Crystal record: RuNi2Al6 (P-3m1)

This crystal was modelled from RuNi2Si6 (P-3m1; itself made from NiSi2 by substitution) by replacing Si by Al.

Method
The geometry is from PBEsol (VASP, 500 eV cutoff) under symmetry constraints. Values from the machine-learned potential PET-OMat-S, LAK (VASP) and PBE (GPAW) follow a separate relaxation.

Computing times, on virtual CPUs of a shared server
Method | k-points | One run
PBEsol (VASP) | 9×9×3 | not given
PBE (GPAW) | 9×9×3 | 1.8 min on 2 CPUs
LAK (VASP) | 9×9×3 | not given
PET-OMat-S | n/a | under 1 s on 1 CPU
One run is the wall time to compute the 9-atom cell from scratch, at fixed geometry with those k-points, plus any analysis of its bands, orbitals and charges, which differs between methods.

The density of states is a broadened average over interpolated bands, and can be 20% or more from the value at the Fermi level itself. The properties listed below are for a state with no moment on Ni.

Structure
The crystal is trigonal (P-3m1). Its primitive cell in POSCAR format:
RuNi2Al6
1.0
2.0157 -3.4913 0
2.0157 3.4913 0
0 0 9.8662
Al Ni Ru
6 2 1
Direct
0.6667 0.3333 0.91
0 0 0.7418
0.3333 0.6667 0.5831
0.6667 0.3333 0.4169
0 0 0.2582
0.3333 0.6667 0.09
0.6667 0.3333 0.6627
0.3333 0.6667 0.3373
0 0 0

Stability
At 0 K, local-orbital LDA in the program SIESTA finds no imaginary vibration at the zone centre.

Properties
Property | Method and value
Formation energy (eV/atom) | PBEsol gives −0.377, PET-OMat-S gives −0.395, LAK gives −0.337, PBE gives −0.391
Volume per atom (Å³) | PBEsol gives 15.43, PET-OMat-S gives 15.77, LAK gives 15.82, PBE gives 15.89
Bulk modulus (GPa) | PET-OMat-S gives 113
Density of states at E_F (states/eV per atom) | PBEsol gives 0.49, LAK gives 0.49, PBE gives 0.51
Shear modulus (GPa) | PET-OMat-S gives 36
Debye temperature from elasticity (K) | PET-OMat-S gives 379
Highest phonon at Γ (cm⁻¹) | PET-OMat-S gives 307

It has no band gap in PBEsol.